InScO3 (R32)

This crystal was built from InAlO3 (R32; itself made from Al2O3 by substitution) by replacing Al by Sc.

We optimised the atoms and lattice with plane-wave PBEsol in Quantum ESPRESSO, keeping the symmetry. We then ran the hybrid HSEsol (VASP) and r2SCAN (VASP) on the result. For comparison we relaxed it with the machine-learned potential MACE-MPA-0+D3(BJ).

Computing times, on virtual CPUs of a shared server
Method | k-points | One run
PBEsol (Quantum ESPRESSO) | 6×6×6 | 3.6 min on 4 CPUs
r2SCAN (VASP) | 6×6×6 | not given
HSEsol (VASP) | 3×3×3 | not given
MACE-MPA-0+D3(BJ) | n/a | under 1 s on 1 CPU
One run is the wall time to compute the 10-atom cell from scratch, at fixed geometry with those k-points, plus any analysis of its bands, orbitals and charges, which differs between methods.

The crystal is trigonal (R32). Its primitive cell in fractional coordinates:
a, b, c = 5.736, 5.736, 5.736 Å; α, β, γ = 56.15°, 56.15°, 56.15°
O 0.6914 0.3086 0
O 0.2124 0.5 0.7876
O 0.3086 0 0.6914
O 0 0.6914 0.3086
O 0.5 0.7876 0.2124
O 0.7876 0.2124 0.5
Sc 0.3939 0.3939 0.3939
Sc 0.6061 0.6061 0.6061
In 0.8933 0.8933 0.8933
In 0.1067 0.1067 0.1067

Sc has 6 O at 2.06 to 2.18 Å; In has 6 O at 2.12 to 2.27 Å.

Property | Method and value
Band gap (eV) | PBEsol gives 2.87, HSEsol gives 4.40, r2SCAN gives 3.53
Formation energy (eV/atom) | PBEsol gives −2.591, MACE-MPA-0+D3(BJ) gives −2.762
Volume per atom (Å³) | PBEsol gives 12.15, MACE-MPA-0+D3(BJ) gives 12.41
Bulk modulus (GPa) | MACE-MPA-0+D3(BJ) gives 166
Harmonic-mean electron mass (m_e) | PBEsol gives 0.350

In PBEsol the gap is indirect; the valence edge is mainly O p; the conduction edge is mainly In s and O s.

At 0 K, MACE-MPA-0+D3(BJ) finds no imaginary vibration in a supercell of 80 atoms.